Crystal record: CdZnGeS4 (I-4)

The starting structure is a calculated one, made by putting other elements into a structure from the Materials Project or the Crystallography Open Database and relaxing it with the learned potential PET-OMat.

How was it computed?
r2SCAN: meta-GGA DFT (our DFT code), gave the structure
HSE06: hybrid DFT (VASP), relaxed for itself
PBEsol: plane-wave DFT (our DFT code), relaxed for itself

Computing times, on virtual CPUs of a shared AMD EPYC server
Method | k-points | One run
r2SCAN (our DFT code) | 7×7×7 | 84 s on 1 CPU
PBEsol (our DFT code) | 7×7×7 | 49 s on 1 CPU
r2SCAN (our DFT code, second run) | 7×7×7 | 52 s on 1 CPU
mBEEF (VASP) | 7×7×7 | not given
DD-RSH-CAM (our DFT code) | 4×4×4 | 1.8 min on 1 CPU
HSE06 (VASP) | 3×3×3 | not given
One run is the wall time to compute the 7-atom cell from scratch, at fixed geometry with those k-points, plus any analysis of its bands, orbitals and charges, which differs between methods. One run of DD-RSH-CAM (our DFT code) leaves out the run for its permittivity. Semilocal runs correct the energies, forces and stresses of HSE06 (VASP) for a coarse k-mesh, and a single run's time leaves them out.

The formation energy's elemental references include the S8 molecule. The HSE06 k-mesh is coarse, which can put its gap about 0.05 eV off.

What does the calculation predict?
Property | r2SCAN | HSE06 | PBEsol
Band gap (eV) | 2.42 | 3.10 | 1.87
Formation energy (eV/atom) | −0.696 | −0.630 | −0.567
Volume per atom (Å³) | 22.36 | 22.66 | 21.61
Mean static permittivity | 9.0 | n/a | 9.8
Bulk modulus (GPa) | n/a | n/a | 41
Harmonic-mean electron mass (m_e) | 0.234 | 0.233 | 0.203

In r2SCAN the gap is direct; the valence edge is mainly S p; the conduction edge is mainly Cd s, S p and S s.

What is known of its stability?
At 0 K, r2SCAN finds no imaginary vibration at the zone centre.

Where are the atoms?
The crystal is tetragonal (I-4). Its primitive cell in POSCAR format:
CdZnGeS4
1.0
-2.7431 2.7431 5.201
2.7431 -2.7431 5.201
2.7431 2.7431 -5.201
S Zn Ge Cd
4 1 1 1
Direct
0.416 0.8652 0.014
0.1348 0.1488 0.5508
0.8512 0.402 0.986
0.598 0.584 0.4492
0.25 0.75 0.5
0.5 0.5 0
0 0 0

Zn has 4 S at 2.34 Å; Cd has 4 S at 2.55 Å; Ge has 4 S at 2.23 Å.